Relaxed structures: Na3Ag2F5

In Na3Ag2F5, a fraction x of the Na atoms was replaced by Li. Every composition used one cell of 10 atoms with 3 of these sites, and the atoms and the lattice relaxed.

Li3Ag2F5 (Immm), unstable to distortion according to a learned potential, relaxed in PBE (VASP):
{"group": "Immm", "cell": {"a": 2.92, "b": 5.189, "c": 15.944}, "sites": [["Ag", "4i", 0, 0, 0.1172], ["F", "2b", 0, 0.5, 0.5], ["F", "4j", 0, 0.5, 0.0902], ["F", "4j", 0, 0.5, 0.2618], ["Li", "2c", 0, 0, 0.5], ["Li", "4i", 0, 0, 0.3135]]}
